Relaxed structures: PtCu

In PtCu, every Pt atom was replaced by Al, Ni or Sn. Each began in the structure of PtCu, and the atoms and the lattice relaxed within its symmetry.

PtCu (R-3m), relaxed in vdW-DF-cx (VASP):
{"group": "R-3m", "cell": {"a": 2.712, "c": 12.756}, "sites": [["Cu", "3a", 0, 0, 0], ["Pt", "3b", 0, 0, 0.5]]}

PtCu (R-3m), relaxed in LAK (VASP):
{"group": "R-3m", "cell": {"a": 2.76, "c": 12.982}, "sites": [["Cu", "3a", 0, 0, 0], ["Pt", "3b", 0, 0, 0.5]]}

AlCu (R-3m), relaxed in PBE (GPAW):
{"group": "R-3m", "cell": {"a": 2.788, "c": 12.37}, "sites": [["Al", "3b", 0, 0, 0.5], ["Cu", "3a", 0, 0, 0]]}

AlCu (R-3m), relaxed in vdW-DF-cx (VASP):
{"group": "R-3m", "cell": {"a": 2.762, "c": 12.242}, "sites": [["Al", "3b", 0, 0, 0.5], ["Cu", "3a", 0, 0, 0]]}

AlCu (R-3m), relaxed in LAK (VASP):
{"group": "R-3m", "cell": {"a": 2.76, "c": 12.486}, "sites": [["Al", "3b", 0, 0, 0.5], ["Cu", "3a", 0, 0, 0]]}

NiCu (R-3m), relaxed in PBE (GPAW):
{"group": "R-3m", "cell": {"a": 2.516, "c": 12.43}, "sites": [["Cu", "3a", 0, 0, 0], ["Ni", "3b", 0, 0, 0.5]]}

NiCu (R-3m), relaxed in vdW-DF-cx (VASP):
{"group": "R-3m", "cell": {"a": 2.48, "c": 12.238}, "sites": [["Cu", "3a", 0, 0, 0], ["Ni", "3b", 0, 0, 0.5]]}

NiCu (R-3m), relaxed in LAK (VASP):
{"group": "R-3m", "cell": {"a": 2.526, "c": 12.467}, "sites": [["Cu", "3a", 0, 0, 0], ["Ni", "3b", 0, 0, 0.5]]}

SnCu (R-3m), unstable to distortion according to a learned potential, relaxed in PBE (GPAW):
{"group": "R-3m", "cell": {"a": 3.324, "c": 12.057}, "sites": [["Cu", "3a", 0, 0, 0], ["Sn", "3b", 0, 0, 0.5]]}

SnCu (R-3m), unstable to distortion according to a learned potential, relaxed in vdW-DF-cx (VASP):
{"group": "R-3m", "cell": {"a": 3.274, "c": 11.908}, "sites": [["Cu", "3a", 0, 0, 0], ["Sn", "3b", 0, 0, 0.5]]}

SnCu (R-3m), unstable to distortion according to a learned potential, relaxed in LAK (VASP):
{"group": "R-3m", "cell": {"a": 3.321, "c": 12.329}, "sites": [["Cu", "3a", 0, 0, 0], ["Sn", "3b", 0, 0, 0.5]]}

NiCu (R-3m), held on the lattice of PtCu, spin-polarized, relaxed in PBE (GPAW):
{"group": "R-3m", "cell": {"a": 2.74, "c": 12.955}, "sites": [["Cu", "3a", 0, 0, 0], ["Ni", "3b", 0, 0, 0.5]]}

NiCu (R-3m), held on the lattice of PtCu, spin-polarized, relaxed in vdW-DF-cx (VASP):
{"group": "R-3m", "cell": {"a": 2.712, "c": 12.756}, "sites": [["Cu", "3a", 0, 0, 0], ["Ni", "3b", 0, 0, 0.5]]}

NiCu (R-3m), held on the lattice of PtCu, spin-polarized, relaxed in LAK (VASP) (doubtful):
{"group": "R-3m", "cell": {"a": 2.76, "c": 12.983}, "sites": [["Cu", "3a", 0, 0, 0], ["Ni", "3b", 0, 0, 0.5]]}
